Relaxed structures: Ti8Ta

Films of Ti8Ta with (110) faces were cut to different thicknesses. Each has the bulk's composition, and bare surfaces. Indices refer to the conventional cell of the ordered crystal (I4/mmm). On the cubic axes of the simpler crystal in which Ti and Ta aren't told apart, (110) is of the type {100}. The in-plane lattice was held at the bulk's, and all atoms relaxed.

Ti8Ta (I4/mmm), relaxed in PBEsol:
{"group": "I4/mmm", "cell": {"a": 8.651, "c": 4.041}, "sites": [["Ta", "2a", 0, 0, 0], ["Ti", "8h", 0.1676, 0.1676, 0.5], ["Ti", "8i", 0, 0.3345, 0]]}

Ti8Ta (I4/mmm), relaxed in r2SCAN+D3(BJ)-ATM:
{"group": "I4/mmm", "cell": {"a": 8.72, "c": 4.072}, "sites": [["Ta", "2a", 0, 0, 0], ["Ti", "8h", 0.1675, 0.1675, 0.5], ["Ti", "8i", 0, 0.3344, 0]]}

The (110) surface of Ti8Ta (I4/mmm), 6.1 Å film, relaxed in r2SCAN:
9
Lattice="6.5244 0.0008 0 -1.2819 3.883 0 0 0 17.1028" pbc="T T F"
Ti 3.914 1.292 6.649
Ti 1.328 2.592 6.649
Ti 0 0 6.652
Ti 1.999 0.66 8.551
Ta -0.641 1.942 8.551
Ti 3.244 3.224 8.551
Ti 0 0 10.451
Ti 3.914 1.292 10.454
Ti 1.328 2.592 10.454

The (110) surface of Ti8Ta (I4/mmm), 6.1 Å film, relaxed in PBEsol:
9
Lattice="6.4418 -0.001 0 -1.2668 3.8372 0 0 0 17.1028" pbc="T T F"
Ti 0 0 6.662
Ti 3.866 1.276 6.656
Ti 1.309 2.56 6.656
Ti 1.973 0.651 8.551
Ta -0.633 1.919 8.551
Ti 3.202 3.185 8.551
Ti 0 0 10.441
Ti 3.866 1.276 10.447
Ti 1.309 2.56 10.447

The (110) surface of Ti8Ta (I4/mmm), 6.1 Å film, relaxed in r2SCAN+D3(BJ)-ATM:
9
Lattice="6.4933 -0.0003 0 -1.2764 3.8664 0 0 0 17.1028" pbc="T T F"
Ti 0 0 6.643
Ti 3.895 1.286 6.643
Ti 1.322 2.58 6.643
Ti 1.989 0.657 8.551
Ta -0.638 1.933 8.551
Ti 3.228 3.21 8.551
Ti 0 0 10.459
Ti 3.895 1.286 10.46
Ti 1.322 2.58 10.46

The (110) surface of Ti8Ta (I4/mmm), 12.2 Å film, relaxed in r2SCAN:
18
Lattice="6.5244 0.0008 0 -1.2819 3.883 0 0 0 23.2216" pbc="T T F"
Ti 0 0 6.577
Ti 3.921 1.295 6.582
Ti 1.321 2.589 6.582
Ti 1.992 0.658 8.474
Ta -0.641 1.942 8.485
Ti 3.251 3.226 8.474
Ti 0 0 10.555
Ti 3.918 1.293 10.559
Ti 1.325 2.59 10.559
Ti 1.966 0.649 12.662
Ti -0.641 1.942 12.667
Ti 3.277 3.235 12.662
Ta 0 0 14.737
Ti 3.892 1.285 14.747
Ti 1.351 2.599 14.747
Ti 1.962 0.648 16.64
Ti -0.641 1.942 16.645
Ti 3.28 3.236 16.64

The (110) surface of Ti8Ta (I4/mmm), 12.2 Å film, relaxed in PBEsol:
18
Lattice="6.4418 -0.001 0 -1.2668 3.8372 0 0 0 23.2216" pbc="T T F"
Ti 0 0 6.62
Ti 3.871 1.278 6.625
Ti 1.304 2.558 6.625
Ti 1.966 0.649 8.508
Ta -0.633 1.919 8.521
Ti 3.209 3.187 8.508
Ti 0 0 10.572
Ti 3.868 1.277 10.578
Ti 1.307 2.559 10.578
Ti 1.94 0.641 12.644
Ti -0.633 1.919 12.649
Ti 3.235 3.196 12.644
Ta 0 0 14.701
Ti 3.842 1.268 14.714
Ti 1.333 2.568 14.714
Ti 1.938 0.64 16.597
Ti -0.633 1.919 16.602
Ti 3.237 3.196 16.597

The (110) surface of Ti8Ta (I4/mmm), 12.2 Å film, relaxed in r2SCAN+D3(BJ)-ATM:
18
Lattice="6.4933 -0.0003 0 -1.2764 3.8664 0 0 0 23.2216" pbc="T T F"
Ti 0 0 6.583
Ti 3.902 1.288 6.59
Ti 1.315 2.578 6.59
Ti 1.983 0.655 8.487
Ta -0.638 1.933 8.497
Ti 3.234 3.212 8.487
Ti 0 0 10.562
Ti 3.899 1.287 10.566
Ti 1.318 2.579 10.566
Ti 1.956 0.646 12.655
Ti -0.638 1.933 12.66
Ti 3.261 3.22 12.655
Ta 0 0 14.725
Ti 3.872 1.278 14.735
Ti 1.344 2.588 14.735
Ti 1.953 0.645 16.631
Ti -0.638 1.933 16.638
Ti 3.264 3.221 16.631

The (110) surface of Ti8Ta (I4/mmm), 18.4 Å film, relaxed in r2SCAN:
27
Lattice="6.5244 0.0008 0 -1.2819 3.883 0 0 0 29.3404" pbc="T T F"
Ti 0 0 6.545
Ti 3.923 1.295 6.547
Ti 1.32 2.589 6.547
Ti 1.99 0.657 8.435
Ti 3.252 3.227 8.435
Ta -0.641 1.942 8.451
Ti 0 0 10.529
Ti 3.923 1.295 10.539
Ti 1.32 2.589 10.539
Ti 1.967 0.649 12.616
Ti -0.641 1.942 12.603
Ti 3.275 3.234 12.616
Ta 0 0 14.67
Ti 3.911 1.291 14.67
Ti 1.332 2.593 14.67
Ti 1.967 0.649 16.725
Ti -0.641 1.942 16.738
Ti 3.275 3.234 16.725
Ti 0 0 18.811
Ti 3.923 1.295 18.802
Ti 1.32 2.589 18.802
Ti 1.99 0.657 20.905
Ta -0.641 1.942 20.889
Ti 3.252 3.227 20.905
Ti 0 0 22.796
Ti 3.923 1.295 22.794
Ti 1.32 2.589 22.794

The (110) surface of Ti8Ta (I4/mmm), 18.4 Å film, relaxed in PBEsol:
27
Lattice="6.4418 -0.001 0 -1.2668 3.8372 0 0 0 29.3404" pbc="T T F"
Ti 0 0 6.621
Ti 3.871 1.278 6.627
Ti 1.304 2.558 6.627
Ti 1.964 0.648 8.506
Ta -0.633 1.919 8.524
Ti 3.211 3.188 8.506
Ti 0 0 10.585
Ti 3.872 1.278 10.594
Ti 1.303 2.558 10.594
Ti 1.945 0.642 12.638
Ti -0.633 1.919 12.627
Ti 3.23 3.194 12.638
Ta 0 0 14.67
Ti 3.861 1.275 14.67
Ti 1.314 2.562 14.67
Ti 1.945 0.642 16.703
Ti -0.633 1.919 16.714
Ti 3.23 3.194 16.703
Ti 3.872 1.278 18.746
Ti 1.303 2.558 18.746
Ti 0 0 18.756
Ti 1.964 0.648 20.835
Ta -0.633 1.919 20.817
Ti 3.211 3.188 20.835
Ti 0 0 22.719
Ti 3.871 1.278 22.714
Ti 1.304 2.558 22.714

The (110) surface of Ti8Ta (I4/mmm), 18.4 Å film, relaxed in r2SCAN+D3(BJ)-ATM:
27
Lattice="6.4933 -0.0003 0 -1.2764 3.8664 0 0 0 29.3404" pbc="T T F"
Ti 0 0 6.566
Ti 3.903 1.289 6.57
Ti 1.314 2.578 6.57
Ti 1.981 0.654 8.462
Ta -0.638 1.933 8.478
Ti 3.236 3.212 8.462
Ti 0 0 10.551
Ti 3.903 1.289 10.559
Ti 1.314 2.578 10.559
Ti 1.959 0.647 12.624
Ti -0.638 1.933 12.611
Ti 3.258 3.22 12.624
Ta 0 0 14.67
Ti 3.891 1.284 14.67
Ti 1.326 2.582 14.67
Ti 1.959 0.647 16.716
Ti -0.638 1.933 16.729
Ti 3.258 3.22 16.716
Ti 0 0 18.789
Ti 3.903 1.289 18.781
Ti 1.314 2.578 18.781
Ti 1.981 0.654 20.878
Ta -0.638 1.933 20.863
Ti 3.236 3.212 20.878
Ti 0 0 22.774
Ti 3.903 1.289 22.771
Ti 1.314 2.578 22.771
